Sr3CoFe2O6 (P4/mmm)

This crystal was derived from Sr3CuFe2O6 (P4/mmm; itself made from SrFeO2 by substitution) by replacing Cu by Co.

How was it computed?
VASP relaxed the cell in PBE, with PBE PAW potentials (O, Fe, Co, Sr_sv), a 520 eV cutoff, Gaussian smearing of 0.1 eV. A copy was also relaxed with the machine-learned potential SevenNet-l3i5.

Computing times, on virtual CPUs of a shared server
Method | k-points | One run
PBE (VASP) | 8×8×3 | 3.7 min on 16 CPUs
SevenNet-l3i5 | n/a | 1.5 s on 1 CPU
One run is the wall time to compute the 12-atom cell from scratch, at fixed geometry with those k-points, plus any analysis of its bands, orbitals and charges, which differs between methods.

The density of states is a broadened average over interpolated bands, and can be 20% or more from the value at the Fermi level itself. PBE often misses the gap of magnetic compounds like this one. The spins were started parallel, and another order may lie lower.

Where are the atoms?
The crystal is tetragonal (P4/mmm). Its primitive cell in extended XYZ format, in Å:
12
Lattice="3.9096 0 0 0 0 -3.9096 0 10.5868 0" pbc="T T T"
O 1.955 0 0
O 0 0 -1.955
O 1.955 3.537 0
O 0 3.537 -1.955
O 1.955 7.05 0
O 0 7.05 -1.955
Fe 0 3.57 0
Fe 0 7.017 0
Co 0 0 0
Sr 1.955 1.736 -1.955
Sr 1.955 5.293 -1.955
Sr 1.955 8.851 -1.955

What does the calculation predict?
Formation energy (eV/atom): PBE gives −1.893
Spin moment per atom (μB): PBE gives 0.71
Volume per atom (Å³): PBE gives 13.48, SevenNet-l3i5 gives 14.26
Bulk modulus (GPa): SevenNet-l3i5 gives 94
Density of states within 0.4 eV of E_F (states/eV per atom): PBE gives 0.56

It has no band gap in PBE, and the states at the Fermi level are mainly Fe d and Co d.

What is known of its stability?
At 0 K, SevenNet-l3i5 finds it unstable, with imaginary vibration in a supercell of 48 atoms (down to 88i cm⁻¹).